Relaxed structures: Cd4ZnS4Te

In Cd4ZnS4Te, a fraction x of the S atoms was replaced by Se. Every composition used one cell of 20 atoms with 8 of these sites, and the atoms and the lattice relaxed.

Cd4ZnS4Te (C2), relaxed in r2SCAN (VASP):
{"group": "C2", "cell": {"a": 5.92, "b": 29.542, "c": 4.186, "beta": 134.99}, "sites": [["Cd", "2a", 0, 0.1919, 0], ["Cd", "2a", 0, 0.5927, 0], ["Cd", "2a", 0, 0.816, 0], ["Cd", "2a", 0, 0.9941, 0], ["S", "2b", 0, 0.1422, 0.5], ["S", "2b", 0, 0.3658, 0.5], ["S", "2b", 0, 0.5434, 0.5], ["S", "2b", 0, 0.9447, 0.5], ["Te", "2b", 0, 0.754, 0.5], ["Zn", "2a", 0, 0.4053, 0]]}

Cd4ZnS4Te (C2), relaxed in PBEsol (VASP):
{"group": "C2", "cell": {"a": 5.869, "b": 29.31, "c": 4.15, "beta": 134.98}, "sites": [["Cd", "2a", 0, 0.0057, 0], ["Cd", "2a", 0, 0.1842, 0], ["Cd", "2a", 0, 0.4072, 0], ["Cd", "2a", 0, 0.8082, 0], ["S", "2b", 0, 0.0551, 0.5], ["S", "2b", 0, 0.4565, 0.5], ["S", "2b", 0, 0.6345, 0.5], ["S", "2b", 0, 0.8578, 0.5], ["Te", "2b", 0, 0.2462, 0.5], ["Zn", "2a", 0, 0.5947, 0]]}

Cd8Zn2SeS7Te2 (C2), relaxed in PBEsol (VASP):
{"group": "C2", "cell": {"a": 5.897, "b": 29.436, "c": 5.898, "beta": 90.15}, "sites": [["Cd", "4c", 0.2423, 0.0636, 0.2419], ["Cd", "4c", 0.2481, 0.4407, 0.2525], ["Cd", "4c", 0.2483, 0.7454, 0.7478], ["Cd", "4c", 0.2498, 0.8428, 0.2474], ["S", "2a", 0, 0.1158, 0], ["S", "2a", 0, 0.2937, 0], ["S", "2a", 0, 0.6967, 0], ["S", "2a", 0, 0.8923, 0], ["S", "2b", 0, 0.1966, 0.5], ["S", "2b", 0, 0.3912, 0.5], ["S", "2b", 0, 0.7947, 0.5], ["Se", "2b", 0, 0.6149, 0.5], ["Te", "2a", 0, 0.5022, 0], ["Te", "2b", 0, 0.0024, 0.5], ["Zn", "4c", 0.2431, 0.1572, 0.757]]}

Cd4ZnSe2S2Te (C2), relaxed in PBEsol (VASP):
{"group": "C2", "cell": {"a": 5.976, "b": 29.846, "c": 5.974, "beta": 90.3}, "sites": [["Cd", "4c", 0.2373, 0.8428, 0.2517], ["Cd", "4c", 0.2436, 0.9427, 0.7612], ["Cd", "4c", 0.2451, 0.7435, 0.7421], ["Cd", "4c", 0.2488, 0.5623, 0.7454], ["S", "2a", 0, 0.6967, 0], ["S", "2a", 0, 0.8925, 0], ["S", "2b", 0, 0.196, 0.5], ["S", "2b", 0, 0.7933, 0.5], ["Se", "2a", 0, 0.1143, 0], ["Se", "2a", 0, 0.2935, 0], ["Se", "2b", 0, 0.3934, 0.5], ["Se", "2b", 0, 0.6159, 0.5], ["Te", "2a", 0, 0.5033, 0], ["Te", "2b", 0, 0.0021, 0.5], ["Zn", "4c", 0.2486, 0.1581, 0.7533]]}

Cd4ZnSe3STe (C2), relaxed in r2SCAN (VASP):
{"group": "C2", "cell": {"a": 6.072, "b": 30.354, "c": 4.283, "beta": 134.84}, "sites": [["Cd", "2a", 0, 0.0097, 0], ["Cd", "2a", 0, 0.1865, 0], ["Cd", "2a", 0, 0.4072, 0], ["Cd", "2a", 0, 0.8042, 0], ["S", "2b", 0, 0.5558, 0.5], ["Se", "2b", 0, 0.1347, 0.5], ["Se", "2b", 0, 0.3555, 0.5], ["Se", "2b", 0, 0.9582, 0.5], ["Te", "2b", 0, 0.7451, 0.5], ["Zn", "2a", 0, 0.5931, 0]]}

Cd4ZnSe3STe (started in C2), relaxed in PBEsol (VASP):
{"group": "Imm2", "cell": {"a": 4.25, "b": 4.271, "c": 30.124}, "sites": [["Cd", "2b", 0, 0.5, 0.0095], ["Cd", "2b", 0, 0.5, 0.1867], ["Cd", "2b", 0, 0.5, 0.4071], ["Cd", "2b", 0, 0.5, 0.8042], ["S", "2a", 0, 0, 0.0557], ["Se", "2a", 0, 0, 0.4581], ["Se", "2a", 0, 0, 0.635], ["Se", "2a", 0, 0, 0.8554], ["Te", "2a", 0, 0, 0.2452], ["Zn", "2b", 0, 0.5, 0.593]]}

Cd4ZnSe4Te (C2), relaxed in r2SCAN (VASP):
{"group": "C2", "cell": {"a": 6.12, "b": 30.698, "c": 4.327, "beta": 134.99}, "sites": [["Cd", "2a", 0, 0.1959, 0], ["Cd", "2a", 0, 0.5951, 0], ["Cd", "2a", 0, 0.8113, 0], ["Cd", "2a", 0, 0.9947, 0], ["Se", "2b", 0, 0.1454, 0.5], ["Se", "2b", 0, 0.3619, 0.5], ["Se", "2b", 0, 0.5449, 0.5], ["Se", "2b", 0, 0.9443, 0.5], ["Te", "2b", 0, 0.7536, 0.5], ["Zn", "2a", 0, 0.4031, 0]]}

Cd4ZnSe4Te (C2), relaxed in PBEsol (VASP):
{"group": "C2", "cell": {"a": 6.076, "b": 30.429, "c": 4.296, "beta": 134.99}, "sites": [["Cd", "2a", 0, 0.0052, 0], ["Cd", "2a", 0, 0.189, 0], ["Cd", "2a", 0, 0.4048, 0], ["Cd", "2a", 0, 0.8041, 0], ["Se", "2b", 0, 0.0555, 0.5], ["Se", "2b", 0, 0.455, 0.5], ["Se", "2b", 0, 0.6384, 0.5], ["Se", "2b", 0, 0.8545, 0.5], ["Te", "2b", 0, 0.2466, 0.5], ["Zn", "2a", 0, 0.5969, 0]]}
